Relaxed structures: WPCl

One point defect at a time was put into a sheet of WPCl: W-on-P antisite; P-on-Cl antisite. The perfect cell has 36 atoms. Its lattice was held, and the atoms relaxed.

A neutral W-on-P antisite in a sheet of WPCl, 36-atom cell, relaxed in PBEsol (GPAW):
36
Lattice="9.339 5.3919 0 -9.339 5.3919 0 0 0 16.3623" pbc="T T F"
Cl 0 1.797 6.42
Cl -3.162 1.849 6.511
Cl 3.162 1.849 6.511
Cl -4.754 4.542 6.5
Cl -1.625 4.51 6.511
Cl 1.625 4.51 6.511
Cl 4.754 4.542 6.5
Cl 0 7.092 6.5
Cl -1.537 9.817 6.511
Cl 1.537 9.817 6.511
Cl -3.113 7.189 6.622
Cl 3.113 7.189 6.622
W -1.517 0.921 8.194
W 1.517 0.921 8.194
W 0 3.549 8.194
W -3.199 3.644 8.218
W 3.199 3.644 8.218
W 0 8.887 8.218
W -6.251 3.626 8.277
W 6.251 3.626 8.277
W -4.709 6.296 8.277
W -1.541 6.253 8.277
W 1.541 6.253 8.277
W 4.709 6.296 8.277
P -3.003 1.873 9.882
P 3.003 1.873 9.882
P -1.567 4.36 9.882
P 1.567 4.36 9.882
P -4.712 4.518 9.93
P 4.712 4.518 9.93
P 0 7.14 9.93
P -3.113 7.189 9.923
P 3.113 7.189 9.923
P -1.436 9.942 9.882
P 1.436 9.942 9.882
W 0 1.797 9.955

A neutral P-on-Cl antisite in a sheet of WPCl, 36-atom cell, spin-polarized, relaxed in PBEsol (GPAW):
36
Lattice="9.339 5.3919 0 -9.339 5.3919 0 0 0 16.3623" pbc="T T F"
Cl -7.775 4.497 6.542
Cl -1.549 4.498 6.542
Cl 1.549 4.498 6.542
Cl 7.775 4.497 6.542
Cl -6.226 7.18 6.542
Cl 6.226 7.18 6.542
P 0 1.797 6.551
Cl -4.67 4.494 6.562
Cl 4.67 4.494 6.562
Cl -3.113 7.189 6.552
Cl 0 7.188 6.562
Cl 3.113 7.189 6.552
W -1.521 0.919 8.209
W 1.521 0.919 8.209
W -3.11 3.593 8.243
W 0 3.554 8.209
W 3.11 3.593 8.243
W -4.676 6.305 8.25
W -1.566 6.277 8.25
W 1.566 6.277 8.25
W 4.676 6.305 8.25
W -3.097 8.985 8.25
W 0 8.99 8.243
W 3.097 8.985 8.25
P -3.114 1.816 9.874
P 0 1.797 9.895
P 3.114 1.816 9.874
P -4.675 4.496 9.878
P -1.573 4.485 9.874
P 1.573 4.485 9.874
P 4.675 4.496 9.878
P -3.113 7.189 9.895
P 0 7.183 9.878
P 3.113 7.189 9.895
P -1.541 9.875 9.874
P 1.541 9.875 9.874
